Relaxed structures: Y2Si3N4O3

In Y2Si3N4O3, one Si atom in 12 (next to 4 N) was replaced by B, Al or Ge. All runs used one cell of 48 atoms, in which the atoms and the lattice relaxed.

B substituting for Si (next to 4 N) in Y2Si3N4O3 (P-421m), 1 in 12, spin-polarized, relaxed in PBE (Quantum ESPRESSO):
{"group": "I-4", "cell": {"a": 10.726, "c": 9.893}, "sites": [["B", "2d", 0, 0.5, 0.75], ["N", "8g", 0.0318, 0.6165, 0.6588], ["N", "8g", 0.042, 0.8762, 0.149], ["N", "8g", 0.0432, 0.8746, 0.6455], ["N", "8g", 0.0532, 0.6197, 0.1457], ["O", "8g", 0.118, 0.7532, 0.8928], ["O", "8g", 0.1196, 0.7459, 0.391], ["O", "8g", 0.2413, 0.2542, 0.8404], ["Si", "2c", 0, 0.5, 0.25], ["Si", "4e", 0, 0, 0.2531], ["Si", "8g", 0.0994, 0.7455, 0.7265], ["Si", "8g", 0.108, 0.7501, 0.2244], ["Y", "8g", 0.0771, 0.2502, 0.0046], ["Y", "8g", 0.0822, 0.2533, 0.5023]]}

Al substituting for Si (next to 4 N) in Y2Si3N4O3 (P-421m), 1 in 12, spin-polarized, relaxed in PBE (Quantum ESPRESSO):
{"group": "I-4", "cell": {"a": 10.855, "c": 9.918}, "sites": [["Al", "2d", 0, 0.5, 0.75], ["N", "8g", 0.0298, 0.6275, 0.1498], ["N", "8g", 0.0455, 0.8795, 0.6511], ["N", "8g", 0.0486, 0.8793, 0.1419], ["N", "8g", 0.0569, 0.6268, 0.639], ["O", "8g", 0.1152, 0.7567, 0.3878], ["O", "8g", 0.122, 0.7477, 0.889], ["O", "8g", 0.2369, 0.2554, 0.3423], ["Si", "2c", 0, 0.5, 0.25], ["Si", "4e", 0, 0, 0.2445], ["Si", "8g", 0.1007, 0.7505, 0.2221], ["Si", "8g", 0.1105, 0.7519, 0.7226], ["Y", "8g", 0.0739, 0.2478, 0.5076], ["Y", "8g", 0.0837, 0.2511, 0.9979]]}

Ge substituting for Si (next to 4 N) in Y2Si3N4O3 (P-421m), 1 in 12, relaxed in PBE (Quantum ESPRESSO):
{"group": "I-4", "cell": {"a": 10.852, "c": 9.897}, "sites": [["Ge", "2d", 0, 0.5, 0.75], ["N", "8g", 0.0346, 0.6262, 0.1482], ["N", "8g", 0.0465, 0.8797, 0.6477], ["N", "8g", 0.0482, 0.8795, 0.1431], ["N", "8g", 0.0534, 0.6263, 0.6396], ["O", "8g", 0.1167, 0.7553, 0.3883], ["O", "8g", 0.12, 0.7482, 0.8884], ["O", "8g", 0.2421, 0.2534, 0.343], ["Si", "2c", 0, 0.5, 0.25], ["Si", "4e", 0, 0, 0.2467], ["Si", "8g", 0.1017, 0.7505, 0.2217], ["Si", "8g", 0.1088, 0.7529, 0.7221], ["Y", "8g", 0.0767, 0.2461, 0.5035], ["Y", "8g", 0.0819, 0.2485, 0.0011]]}
